Zn2Sc2S5 (P-3m1)

This crystal was derived from Zn2Ga2Te5 (P-3m1; itself made from Ge2Sb2Te5 by substitution) by replacing Te by S, then replacing Ga by Sc.

Method
The geometry is from PBE+D3(BJ) (VASP, 450 eV cutoff) under symmetry constraints. Single-point runs followed with the hybrid HSE06 (VASP). Values from the machine-learned potential PET-OMat-S+D3(BJ) follow a separate relaxation.

Computing times, on virtual CPUs of a shared server
Method | k-points | One run
PBE+D3(BJ) (VASP) | 9×9×2 | 85 s on 1 CPU
r2SCAN (VASP) | 9×9×2 | 4.9 min on 4 CPUs
HSE06 (VASP) | 5×5×1 | 4.6 min on 2 CPUs
PET-OMat-S+D3(BJ) | n/a | under 1 s on 1 CPU
One run is the wall time to compute the 9-atom cell from scratch, at fixed geometry with those k-points, plus any analysis of its bands, orbitals and charges, which differs between methods.

A machine-learned potential finds that this structure, once disturbed, distorts and gains at least 41 meV per atom. The HSE06 k-mesh misses a band edge, which was reached by a step of 0.27 eV along the PBE+D3(BJ) bands. The formation energy's elemental references include the S8 molecule.

Structure
The crystal is trigonal (P-3m1). Its primitive cell in POSCAR format:
Zn2Sc2S5
1.0
3.6348 0 0
-1.8174 3.1478 0
0 0 14.5383
Zn Sc S
2 2 5
Direct
0.3333 0.6667 0.901
0.6667 0.3333 0.099
0 0 0.686
0 0 0.314
0 0 0
0.6667 0.3333 0.8043
0.3333 0.6667 0.1957
0.3333 0.6667 0.5992
0.6667 0.3333 0.4008

Stability
At 0 K, PBE+D3(BJ) finds no imaginary vibration at the zone centre, though PET-OMat-S+D3(BJ) finds it unstable, with imaginary vibration at the zone centre (down to 56i cm⁻¹).

Properties
Band gap (eV): PBE+D3(BJ) gives 1.19, HSE06 gives 2.07
Formation energy (eV/atom): PBE+D3(BJ) gives −1.371, PET-OMat-S+D3(BJ) gives −1.372
Volume per atom (Å³): PBE+D3(BJ) gives 18.48, PET-OMat-S+D3(BJ) gives 18.54
Bulk modulus (GPa): PBE+D3(BJ) gives 56, PET-OMat-S+D3(BJ) gives 55

In PBE+D3(BJ) the gap is indirect; the valence edge is mainly S p; the conduction edge is mainly Zn s.